Trigonal Mg6IrRh2 from first principles

The starting structure is a calculated one from the Alexandria database (agm005750398).

We optimised the atoms and lattice with plane-wave r2SCAN in our DFT code, keeping the symmetry. For comparison we relaxed it with the hybrid HSE06 (our DFT code).

Computing times, on virtual CPUs of a shared AMD EPYC server
Method | k-points | One run
r2SCAN (our DFT code) | 9×9×4 | 61 s on 1 CPU
LAK (VASP) | 9×9×4 | not given
HSE06 (our DFT code) | 9×9×4 | 62 s on 8 CPUs
One run is the wall time to compute the 9-atom cell from scratch, at fixed geometry with those k-points, plus any analysis of its bands, orbitals and charges, which differs between methods.

The resistivity is only the part that phonons cause in a perfect, ordered crystal, by the Boltzmann equation with harmonic phonons and no thermal expansion. In tests, half of 74 compounds measured 1.1 to 2 times r2SCAN's value, or 1.2 to 2.1 times PBEsol's, in part from their defects. A quarter measured more, carbides often several times as much, and a few about a third less than was computed. Spin-orbit coupling is left out, and can matter with Ir: in tests with Ta, W, Re, Ir and Pt, leaving it out put the resistivity 4 to 36% low. The mean over directions is the inverse of the mean conductivity, and is near a polycrystal's value. HSE06 tends to make a metal's bands too wide and its moments too large, so a GGA is often nearer to measurement.

The crystal is trigonal (P-3m1). Its primitive cell in JSON:
{"lattice_angstrom": [[4.4913, 0.0, 0.0], [-2.2457, 3.8896, 0.0], [0.0, 0.0, 8.5048]], "species": ["Mg", "Mg", "Mg", "Mg", "Mg", "Mg", "Rh", "Rh", "Ir"], "fractional": [[0.0, 0.0, 0.298], [0.0, 0.0, 0.702], [0.3333, 0.6667, 0.0898], [0.6667, 0.3333, 0.9102], [0.3333, 0.6667, 0.4352], [0.6667, 0.3333, 0.5648], [0.3333, 0.6667, 0.7601], [0.6667, 0.3333, 0.2399], [0.0, 0.0, 0.0]]}

Method | Formation energy (eV/atom) | Volume per atom (Å³) | Resistivity from phonons at 300 K (mean over directions), in μΩ cm
r2SCAN | −0.344 | 16.51 | 10.13
HSE06 | −0.422 | 16.50 | n/a

It has no band gap in r2SCAN. It has none in HSE06 either.

At 0 K, r2SCAN finds no imaginary vibration in a supercell of 162 atoms.